Relaxed structures: Hf3Ti3Al2

In Hf3Ti3Al2, a fraction x of the Al atoms was replaced by In. Every composition used one cell of 16 atoms with 4 of these sites, and the atoms and the lattice relaxed.

Hf3Ti3Al2 (Pmm2), relaxed in r2SCAN (VASP):
{"group": "Pmm2", "cell": {"a": 4.8, "b": 5.821, "c": 5.315}, "sites": [["Al", "1b", 0, 0.5, 0.8317], ["Al", "1c", 0.5, 0, 0.1658], ["Hf", "1d", 0.5, 0.5, 0.1457], ["Hf", "2h", 0.5, 0.2477, 0.6567], ["Ti", "1a", 0, 0, 0.8679], ["Ti", "2g", 0, 0.2428, 0.3377]]}

Hf3Ti3Al2 (Pmm2), relaxed in PBEsol (GPAW):
{"group": "Pmm2", "cell": {"a": 4.775, "b": 5.803, "c": 5.247}, "sites": [["Al", "1b", 0, 0.5, 0.8305], ["Al", "1c", 0.5, 0, 0.1666], ["Hf", "1d", 0.5, 0.5, 0.1501], ["Hf", "2h", 0.5, 0.2464, 0.659], ["Ti", "1a", 0, 0, 0.8651], ["Ti", "2g", 0, 0.2432, 0.3348]]}

Hf6Ti6Al3In (Fmm2), relaxed in PBEsol (GPAW):
{"group": "Fmm2", "cell": {"a": 9.611, "b": 11.632, "c": 10.599}, "sites": [["Al", "4a", 0, 0, 0.1666], ["Al", "8b", 0.25, 0.25, 0.3332], ["Hf", "8c", 0, 0.1239, 0.4201], ["Hf", "8c", 0, 0.1248, 0.9241], ["Hf", "8c", 0, 0.2454, 0.1755], ["In", "4a", 0, 0, 0.6695], ["Ti", "8d", 0.2463, 0, 0.3198], ["Ti", "16e", 0.2484, 0.1232, 0.0796]]}

Hf3Ti3AlIn (Pmm2), relaxed in r2SCAN (VASP):
{"group": "Pmm2", "cell": {"a": 4.86, "b": 5.875, "c": 5.412}, "sites": [["Al", "1b", 0, 0.5, 0.8366], ["Hf", "1d", 0.5, 0.5, 0.1451], ["Hf", "2h", 0.5, 0.2521, 0.6516], ["In", "1c", 0.5, 0, 0.1603], ["Ti", "1a", 0, 0, 0.8553], ["Ti", "2g", 0, 0.2494, 0.3498]]}

Hf3Ti3AlIn (Pmm2), relaxed in PBEsol (GPAW):
{"group": "Pmm2", "cell": {"a": 4.824, "b": 5.843, "c": 5.351}, "sites": [["Al", "1b", 0, 0.5, 0.8364], ["Hf", "1d", 0.5, 0.5, 0.1489], ["Hf", "2h", 0.5, 0.2508, 0.6533], ["In", "1c", 0.5, 0, 0.1609], ["Ti", "1a", 0, 0, 0.853], ["Ti", "2g", 0, 0.2497, 0.3472]]}

Hf6Ti6AlIn3 (Fmm2), relaxed in PBEsol (GPAW):
{"group": "Fmm2", "cell": {"a": 9.731, "b": 11.698, "c": 10.763}, "sites": [["Al", "4a", 0, 0, 0.8341], ["Hf", "8d", 0.244, 0, 0.6748], ["Hf", "16e", 0.2485, 0.1252, 0.9256], ["In", "4a", 0, 0, 0.327], ["In", "8b", 0.25, 0.25, 0.1713], ["Ti", "8c", 0, 0.1259, 0.5766], ["Ti", "8c", 0, 0.1269, 0.072], ["Ti", "8c", 0, 0.2416, 0.8237]]}

Hf3Ti3In2 (Pmm2), relaxed in r2SCAN (VASP):
{"group": "Pmm2", "cell": {"a": 4.947, "b": 5.916, "c": 5.457}, "sites": [["Hf", "1d", 0.5, 0.5, 0.153], ["Hf", "2h", 0.5, 0.2489, 0.645], ["In", "1b", 0, 0.5, 0.8419], ["In", "1c", 0.5, 0, 0.1549], ["Ti", "1a", 0, 0, 0.8527], ["Ti", "2g", 0, 0.245, 0.3537]]}

Hf3Ti3In2 (Pmm2), relaxed in PBEsol (GPAW):
{"group": "Pmm2", "cell": {"a": 4.902, "b": 5.87, "c": 5.402}, "sites": [["Hf", "1d", 0.5, 0.5, 0.1555], ["Hf", "2h", 0.5, 0.2479, 0.6464], ["In", "1b", 0, 0.5, 0.8415], ["In", "1c", 0.5, 0, 0.1553], ["Ti", "1a", 0, 0, 0.8512], ["Ti", "2g", 0, 0.2454, 0.3519]]}
